Relaxed structures: Ba2LaCu3O7

In Ba2LaCu3O7, one O atom in 28 (site 3 of 4) was replaced by C, Cl or Br. All runs used one cell of 52 atoms, in which the atoms and the lattice relaxed.

Ba2LaCu3O7 (P4mm), relaxed in r2SCAN:
{"group": "P4mm", "cell": {"a": 3.95, "c": 11.459}, "sites": [["Ba", "1b", 0.5, 0.5, 0.6621], ["Ba", "1b", 0.5, 0.5, 0.999], ["Cu", "1a", 0, 0, 0.1767], ["Cu", "1a", 0, 0, 0.4805], ["Cu", "1a", 0, 0, 0.8374], ["La", "1b", 0.5, 0.5, 0.3337], ["O", "1a", 0, 0, 0.0071], ["O", "2c", 0, 0.5, 0.2033], ["O", "2c", 0, 0.5, 0.4772], ["O", "2c", 0, 0.5, 0.8156]]}

Ba2LaCu3O7 (P4mm), relaxed in PBEsol:
{"group": "P4mm", "cell": {"a": 3.925, "c": 11.348}, "sites": [["Ba", "1a", 0, 0, 0.6616], ["Ba", "1a", 0, 0, 0.9988], ["Cu", "1b", 0.5, 0.5, 0.1773], ["Cu", "1b", 0.5, 0.5, 0.48], ["Cu", "1b", 0.5, 0.5, 0.8374], ["La", "1a", 0, 0, 0.3342], ["O", "1b", 0.5, 0.5, 0.0073], ["O", "2c", 0, 0.5, 0.2033], ["O", "2c", 0, 0.5, 0.4775], ["O", "2c", 0, 0.5, 0.8153]]}

Ba2LaCu3O7 (P4mm), relaxed in r2SCAN+D4:
{"group": "P4mm", "cell": {"a": 3.941, "c": 11.415}, "sites": [["Ba", "1a", 0, 0, 0.6618], ["Ba", "1a", 0, 0, 0.9991], ["Cu", "1b", 0.5, 0.5, 0.1769], ["Cu", "1b", 0.5, 0.5, 0.4807], ["Cu", "1b", 0.5, 0.5, 0.8371], ["La", "1a", 0, 0, 0.3338], ["O", "1b", 0.5, 0.5, 0.0071], ["O", "2c", 0, 0.5, 0.2032], ["O", "2c", 0, 0.5, 0.4774], ["O", "2c", 0, 0.5, 0.8155]]}

Ba2LaCu3O7 (P4mm), relaxed in HSE06:
{"group": "P4mm", "cell": {"a": 3.94, "c": 11.511}, "sites": [["Ba", "1a", 0, 0, 0.6621], ["Ba", "1a", 0, 0, 0.9982], ["Cu", "1b", 0.5, 0.5, 0.1806], ["Cu", "1b", 0.5, 0.5, 0.4805], ["Cu", "1b", 0.5, 0.5, 0.8329], ["La", "1a", 0, 0, 0.3343], ["O", "1b", 0.5, 0.5, 0.0072], ["O", "2c", 0, 0.5, 0.2062], ["O", "2c", 0, 0.5, 0.4771], ["O", "2c", 0, 0.5, 0.8132]]}

Ba2LaCu3O7 (P4mm), relaxed in HSEsol:
{"group": "P4mm", "cell": {"a": 3.899, "c": 11.35}, "sites": [["Ba", "1a", 0, 0, 0.6621], ["Ba", "1a", 0, 0, 0.9989], ["Cu", "1b", 0.5, 0.5, 0.1798], ["Cu", "1b", 0.5, 0.5, 0.4804], ["Cu", "1b", 0.5, 0.5, 0.8339], ["La", "1a", 0, 0, 0.334], ["O", "1b", 0.5, 0.5, 0.007], ["O", "2c", 0, 0.5, 0.2041], ["O", "2c", 0, 0.5, 0.4775], ["O", "2c", 0, 0.5, 0.8148]]}

C substituting for O (site 3 of 4) in Ba2LaCu3O7 (P4mm), 1 in 28, relaxed in r2SCAN:
52
Lattice="0 7.7919 0 -8.0045 0 0 4.0022 3.896 11.575" pbc="T T T"
Ba -4.011 3.896 0.04
Ba 0.009 3.896 0.04
Cu -6.003 1.942 1.882
Cu -2.001 1.968 1.861
Cu -6.003 5.85 1.882
Cu -2.001 5.824 1.861
O -3.997 1.961 2.101
O -0.006 1.961 2.101
O -3.997 5.831 2.101
O -0.006 5.831 2.101
O -2.001 7.792 2.068
O -6.003 3.896 2.174
O -2.001 3.896 2.19
O -6.003 7.792 2.154
Ba -3.93 7.792 3.819
Ba -0.072 7.792 3.819
Ba -4.017 3.896 3.912
Ba 0.014 3.896 3.912
C -6.003 7.792 5.779
O -2.001 3.896 6.048
O 2.001 3.896 6.041
Cu -2.001 5.851 6.039
Cu 2.001 5.932 6.004
Cu -2.001 9.733 6.039
Cu 2.001 9.652 6.004
O -4.001 5.901 6.085
O -0.001 5.901 6.085
O -2.001 7.792 6.137
O -4.001 9.683 6.085
O -0.001 9.683 6.085
La -4.024 3.896 7.706
La 0.021 3.896 7.706
La -3.942 7.792 7.818
La -0.06 7.792 7.818
O -2.001 3.896 9.165
O 2.001 3.896 9.18
O 2.001 7.792 9.192
O -3.998 5.823 9.253
O -0.004 5.823 9.253
O -2.001 7.792 9.267
O -3.998 9.761 9.253
O -0.004 9.761 9.253
Cu 2.001 5.845 9.536
Cu 2.001 9.739 9.536
Cu -2.001 5.813 9.556
Cu -2.001 9.771 9.556
O -2.001 5.833 11.505
O 2.001 5.861 11.483
O 2.001 9.723 11.483
O -2.001 9.751 11.505
Ba 0.006 3.896 11.571
Ba 3.996 3.896 11.571

C substituting for O (site 3 of 4) in Ba2LaCu3O7 (P4mm), 1 in 28, relaxed in PBEsol:
52
Lattice="0 7.7373 0 -7.9646 0 0 3.9823 3.8686 11.4461" pbc="T T T"
Ba -3.991 3.869 0.043
Ba 0.008 3.869 0.043
Cu -1.991 1.953 1.845
Cu -1.991 5.784 1.845
Cu -5.973 1.928 1.866
Cu -5.973 5.809 1.866
O -3.978 1.945 2.078
O -0.004 1.945 2.078
O -3.978 5.792 2.078
O -0.004 5.792 2.078
O -1.991 7.737 2.076
O -5.973 3.869 2.164
O -1.991 3.869 2.179
O -5.973 7.737 2.159
Ba -3.914 7.737 3.791
Ba -0.068 7.737 3.791
Ba -3.994 3.869 3.873
Ba 0.012 3.869 3.873
C 1.991 7.737 5.728
Cu 1.991 5.888 5.933
Cu 1.991 9.587 5.933
O -1.991 3.869 5.977
O 1.991 3.869 5.968
Cu -1.991 5.807 5.975
O -3.965 5.85 6.013
O -0.017 5.85 6.013
O -3.965 9.624 6.013
O -0.017 9.624 6.013
Cu -1.991 9.668 5.975
O -1.991 7.737 6.055
La -4.001 3.869 7.616
La 0.018 3.869 7.616
La -3.923 7.737 7.714
La -0.059 7.737 7.714
O -1.991 3.869 9.058
O 1.991 3.869 9.073
O -1.991 7.737 9.15
O 1.991 7.737 9.066
O -3.978 5.783 9.152
O -0.004 5.783 9.152
O -3.978 9.691 9.152
O -0.004 9.691 9.152
Cu -1.991 5.775 9.439
Cu 1.991 5.805 9.418
Cu -1.991 9.699 9.439
Cu 1.991 9.669 9.418
Ba 0.006 3.869 11.445
Ba 3.977 3.869 11.445
O -1.991 5.793 11.376
O 1.991 5.818 11.354
O -1.991 9.682 11.376
O 1.991 9.657 11.354

C substituting for O (site 3 of 4) in Ba2LaCu3O7 (P4mm), 1 in 28, relaxed in r2SCAN+D4:
52
Lattice="0 7.7768 0 -7.9837 0 0 3.9918 3.8884 11.526" pbc="T T T"
Ba -4 3.888 0.039
Ba 0.008 3.888 0.039
Cu -5.988 1.938 1.879
Cu -1.996 1.964 1.858
Cu -5.988 5.839 1.879
Cu -1.996 5.813 1.858
O -3.987 1.957 2.095
O -0.005 1.957 2.095
O -3.987 5.82 2.095
O -0.005 5.82 2.095
O -5.988 7.777 2.148
O -1.996 7.777 2.06
O -5.988 3.888 2.166
O -1.996 3.888 2.182
Ba -3.918 7.777 3.809
Ba -0.074 7.777 3.809
Ba -4.006 3.888 3.9
Ba 0.014 3.888 3.9
C -5.988 7.777 5.757
O -1.996 3.888 6.018
O 1.996 3.888 6.013
Cu -1.996 5.839 6.01
Cu 1.996 5.919 5.976
Cu 1.996 9.635 5.976
Cu -1.996 9.714 6.01
O -3.989 5.888 6.055
O -0.003 5.888 6.055
O -1.996 7.777 6.105
O -3.989 9.665 6.055
O -0.003 9.665 6.055
La -4.013 3.888 7.673
La 0.021 3.888 7.673
La -3.934 7.777 7.782
La -0.058 7.777 7.782
O -1.996 3.888 9.126
O 1.996 3.888 9.142
O -3.988 5.812 9.215
O -0.004 5.812 9.215
O -1.996 7.777 9.226
O 1.996 7.777 9.155
O -3.988 9.742 9.215
O -0.004 9.742 9.215
Cu -1.996 5.803 9.512
Cu 1.996 5.834 9.493
Cu 1.996 9.72 9.493
Cu -1.996 9.751 9.512
O 1.996 5.849 11.435
O 1.996 9.705 11.435
Ba 0.006 3.888 11.522
Ba 3.986 3.888 11.522
O -1.996 5.822 11.457
O -1.996 9.732 11.457

Cl substituting for O (site 3 of 4) in Ba2LaCu3O7 (P4mm), 1 in 28, relaxed in r2SCAN:
52
Lattice="0 8.0019 0 -7.9562 0 0 3.9781 4.0009 11.5473" pbc="T T T"
Ba -7.936 4.001 0.047
Ba -3.998 4.001 0.047
Cu -1.989 2.032 1.815
Cu -1.989 5.97 1.815
Cu -5.967 1.993 1.901
Cu -5.967 6.009 1.901
O -1.989 8.002 1.941
O -3.968 2.015 2.118
O -0.01 2.015 2.118
O -1.989 4.001 2.114
O -3.968 5.987 2.118
O -0.01 5.987 2.118
O -5.967 4.001 2.158
O -5.967 8.002 2.201
Ba -3.825 8.002 3.738
Ba -0.153 8.002 3.738
Ba -3.956 4.001 3.887
Ba -0.022 4.001 3.887
Cl 1.989 8.002 5.772
Cu 1.989 2.162 6.012
Cu 1.989 5.84 6.012
Cu -1.989 5.994 6.043
Cu -1.989 10.01 6.043
O -1.989 4.001 6.064
O 1.989 4.001 6.065
O -3.94 5.982 6.094
O -0.038 5.982 6.094
O -1.989 8.002 6.097
O -3.94 10.022 6.094
O -0.038 10.022 6.094
La -3.954 4.001 7.726
La -0.024 4.001 7.726
La -3.872 8.002 7.807
La -0.106 8.002 7.807
O 1.989 8.002 9.061
O -1.989 4.001 9.216
O 1.989 4.001 9.178
O -3.969 5.999 9.226
O -0.009 5.999 9.226
O -3.969 10.005 9.226
O -0.009 10.005 9.226
O -1.989 8.002 9.277
Cu 1.989 6.009 9.484
Cu 1.989 9.994 9.484
Cu -1.989 5.974 9.557
Cu -1.989 10.03 9.557
O 1.989 6.043 11.423
O 1.989 9.961 11.423
Ba 0.008 4.001 11.529
Ba 3.971 4.001 11.529
O -1.989 5.983 11.501
O -1.989 10.021 11.501

Cl substituting for O (site 3 of 4) in Ba2LaCu3O7 (P4mm), 1 in 28, relaxed in PBEsol:
52
Lattice="0 7.9453 0 -7.9023 0 0 3.9512 3.9727 11.4326" pbc="T T T"
Ba -7.881 3.973 0.05
Ba -3.972 3.973 0.05
Cu -1.976 2.018 1.8
Cu -1.976 5.927 1.8
Cu -5.927 1.978 1.886
Cu -5.927 5.967 1.886
O -1.976 7.945 1.915
O -3.94 2.003 2.101
O -0.011 2.003 2.101
O -5.927 3.973 2.141
O -1.976 3.973 2.102
O -3.94 5.943 2.101
O -0.011 5.943 2.101
O -5.927 7.945 2.192
Ba -3.797 7.945 3.704
Ba -0.154 7.945 3.704
Ba -3.931 3.973 3.853
Ba -0.02 3.973 3.853
Cl -5.927 7.945 5.711
Cu 1.976 2.14 5.968
O -1.976 3.973 6
O 1.976 3.973 6
Cu 1.976 5.806 5.968
O -3.918 5.946 6.032
O -0.033 5.946 6.032
Cu -1.976 5.952 5.989
O -1.976 7.945 6.031
O -3.918 9.944 6.032
Cu -1.976 9.939 5.989
O -0.033 9.944 6.032
La -3.928 3.973 7.646
La -0.024 3.973 7.646
La -3.847 7.945 7.721
La -0.104 7.945 7.721
O 1.976 7.945 8.971
O -1.976 3.973 9.125
O 1.976 3.973 9.089
O -3.941 5.955 9.13
O -0.01 5.955 9.13
O -3.941 9.936 9.13
O -0.01 9.936 9.13
O -1.976 7.945 9.189
Cu 1.976 5.968 9.379
Cu 1.976 9.923 9.379
Cu -1.976 5.933 9.453
Cu -1.976 9.957 9.453
O 1.976 6.003 11.307
O 1.976 9.888 11.307
Ba 0.009 3.973 11.413
Ba 3.943 3.973 11.413
O -1.976 5.939 11.385
O -1.976 9.952 11.385

Cl substituting for O (site 3 of 4) in Ba2LaCu3O7 (P4mm), 1 in 28, relaxed in r2SCAN+D4:
52
Lattice="0 7.982 0 -7.9391 0 0 3.9695 3.991 11.498" pbc="T T T"
Ba -7.918 3.991 0.046
Ba -3.99 3.991 0.046
Cu -1.985 2.027 1.811
Cu -1.985 5.955 1.811
Cu -5.954 1.988 1.9
Cu -5.954 5.994 1.9
O -1.985 7.982 1.931
O -3.96 2.01 2.11
O -0.01 2.01 2.11
O -1.985 3.991 2.107
O -3.96 5.972 2.11
O -0.01 5.972 2.11
O -5.954 3.991 2.151
O -5.954 7.982 2.199
Ba -3.813 7.982 3.728
Ba -0.157 7.982 3.728
Ba -3.948 3.991 3.874
Ba -0.022 3.991 3.874
Cl -5.954 7.982 5.746
Cu 1.985 2.155 5.983
O -1.985 3.991 6.035
O 1.985 3.991 6.036
Cu 1.985 5.827 5.983
Cu -1.985 5.979 6.014
Cu -1.985 9.985 6.014
O -3.932 5.969 6.063
O -0.038 5.969 6.063
O -1.985 7.982 6.067
O -3.932 9.995 6.063
O -0.038 9.995 6.063
La -3.946 3.991 7.692
La -0.023 3.991 7.692
La -3.864 7.982 7.772
La -0.106 7.982 7.772
O 1.985 7.982 9.023
O 1.985 3.991 9.14
O -1.985 3.991 9.178
O -3.961 5.984 9.186
O -0.009 5.984 9.186
O -1.985 7.982 9.24
O -3.961 9.98 9.186
O -0.009 9.98 9.186
Cu 1.985 5.995 9.44
Cu 1.985 9.97 9.44
Cu -1.985 5.959 9.514
Cu -1.985 10.005 9.514
O 1.985 6.029 11.375
O 1.985 9.935 11.375
Ba 0.007 3.991 11.48
Ba 3.962 3.991 11.48
O -1.985 5.967 11.454
O -1.985 9.997 11.454

Br substituting for O (site 3 of 4) in Ba2LaCu3O7 (P4mm), 1 in 28, relaxed in r2SCAN:
52
Lattice="0 8.0473 0 -7.9573 0 0 3.9787 4.0237 11.6037" pbc="T T T"
Ba -7.931 4.024 0.048
Ba -4.005 4.024 0.048
Cu -1.989 2.058 1.795
Cu -1.989 5.989 1.795
Cu -5.968 2.004 1.903
Cu -5.968 6.043 1.903
O -1.989 8.047 1.866
O -3.966 2.035 2.122
O -0.013 2.035 2.122
O -1.989 4.024 2.123
O -3.966 6.013 2.122
O -0.013 6.013 2.122
O -5.968 4.024 2.174
O -5.968 8.047 2.198
Ba -3.777 8.047 3.677
Ba -0.202 8.047 3.677
Ba -3.957 4.024 3.904
Ba -0.022 4.024 3.904
Br -5.968 8.047 5.718
Cu 1.989 2.21 6.084
O -1.989 4.024 6.103
O 1.989 4.024 6.124
Cu 1.989 5.837 6.084
Cu -1.989 6.022 6.094
O -1.989 8.047 6.147
Cu -1.989 10.072 6.094
O -3.93 5.994 6.162
O -0.049 5.994 6.162
O -3.93 10.1 6.162
O -0.049 10.1 6.162
La -3.948 4.024 7.778
La -0.031 4.024 7.778
La -3.859 8.047 7.867
La -0.12 8.047 7.867
O 1.989 8.047 9.096
O 1.989 4.024 9.23
O -1.989 4.024 9.274
O -3.967 6.036 9.282
O -0.012 6.036 9.282
O -1.989 8.047 9.345
O -3.967 10.059 9.282
O -0.012 10.059 9.282
Cu 1.989 6.048 9.53
Cu 1.989 10.047 9.53
Cu -1.989 6.007 9.615
Cu -1.989 10.088 9.615
O 1.989 6.093 11.465
O 1.989 10.001 11.465
Ba -3.985 4.024 11.559
Ba 0.007 4.024 11.559
O -1.989 6.016 11.559
O -1.989 10.078 11.559

Br substituting for O (site 3 of 4) in Ba2LaCu3O7 (P4mm), 1 in 28, relaxed in PBEsol:
52
Lattice="0 7.9885 0 -7.9052 0 0 3.9526 3.9943 11.4897" pbc="T T T"
Ba -7.878 3.994 0.051
Ba -3.98 3.994 0.051
Cu -1.976 2.045 1.778
Cu -1.976 5.944 1.778
O -1.976 7.989 1.833
Cu -5.929 1.989 1.888
Cu -5.929 6 1.888
O -3.938 2.024 2.106
O -0.015 2.024 2.106
O -1.976 3.994 2.115
O -3.938 5.965 2.106
O -0.015 5.965 2.106
O -5.929 3.994 2.157
O -5.929 7.989 2.193
Ba -3.746 7.989 3.64
Ba -0.206 7.989 3.64
Ba -3.934 3.994 3.873
Ba -0.019 3.994 3.873
Br -5.929 7.989 5.648
O -1.976 3.994 6.04
Cu -1.976 5.98 6.042
Cu -1.976 9.997 6.042
Cu 1.976 2.186 6.06
O 1.976 3.994 6.053
Cu 1.976 5.802 6.06
O -3.91 5.958 6.104
O -0.043 5.958 6.104
O -1.976 7.989 6.078
O -3.91 10.019 6.104
O -0.043 10.019 6.104
La -3.92 3.994 7.699
La -0.032 3.994 7.699
La -3.835 7.989 7.777
La -0.117 7.989 7.777
O 1.976 7.989 9.001
O 1.976 3.994 9.141
O -1.976 3.994 9.185
O -3.94 5.99 9.187
O -0.012 5.99 9.187
O -3.94 9.987 9.187
O -0.012 9.987 9.187
O -1.976 7.989 9.256
Cu 1.976 6.006 9.421
Cu 1.976 9.971 9.421
Cu -1.976 5.966 9.51
Cu -1.976 10.011 9.51
O 1.976 6.053 11.347
O 1.976 9.924 11.347
Ba -3.961 3.994 11.439
Ba 0.008 3.994 11.439
O -1.976 5.97 11.444
O -1.976 10.007 11.444

Br substituting for O (site 3 of 4) in Ba2LaCu3O7 (P4mm), 1 in 28, relaxed in r2SCAN+D4:
52
Lattice="0 8.0256 0 -7.9447 0 0 3.9723 4.0128 11.5525" pbc="T T T"
Ba -7.918 4.013 0.048
Ba -3.999 4.013 0.048
Cu -1.986 2.053 1.791
Cu -1.986 5.973 1.791
Cu -5.959 1.998 1.902
Cu -5.959 6.028 1.902
O -1.986 8.026 1.856
O -3.959 2.029 2.114
O -0.013 2.029 2.114
O -1.986 4.013 2.117
O -3.959 5.997 2.114
O -0.013 5.997 2.114
O -5.959 4.013 2.167
O -5.959 8.026 2.198
Ba -3.765 8.026 3.669
Ba -0.207 8.026 3.669
Ba -3.951 4.013 3.892
Ba -0.022 4.013 3.892
Br -5.959 8.026 5.69
Cu 1.986 2.203 6.058
O -1.986 4.013 6.073
O 1.986 4.013 6.096
Cu 1.986 5.823 6.058
O -3.923 5.98 6.128
Cu -1.986 6.006 6.063
O -0.049 5.98 6.128
O -1.986 8.026 6.113
Cu -1.986 10.045 6.063
O -3.923 10.071 6.128
O -0.049 10.071 6.128
La -3.942 4.013 7.743
La -0.031 4.013 7.743
La -3.853 8.026 7.829
La -0.119 8.026 7.829
O 1.986 8.026 9.054
O -1.986 4.013 9.233
O 1.986 4.013 9.191
O -3.961 6.019 9.24
O -0.011 6.019 9.24
O -3.961 10.032 9.24
O -0.011 10.032 9.24
O -1.986 8.026 9.306
Cu 1.986 6.032 9.483
Cu 1.986 10.019 9.483
Cu -1.986 5.991 9.569
Cu -1.986 10.06 9.569
O 1.986 6.078 11.414
O 1.986 9.973 11.414
Ba -3.979 4.013 11.509
Ba 0.006 4.013 11.509
O -1.986 5.999 11.51
O -1.986 10.052 11.51
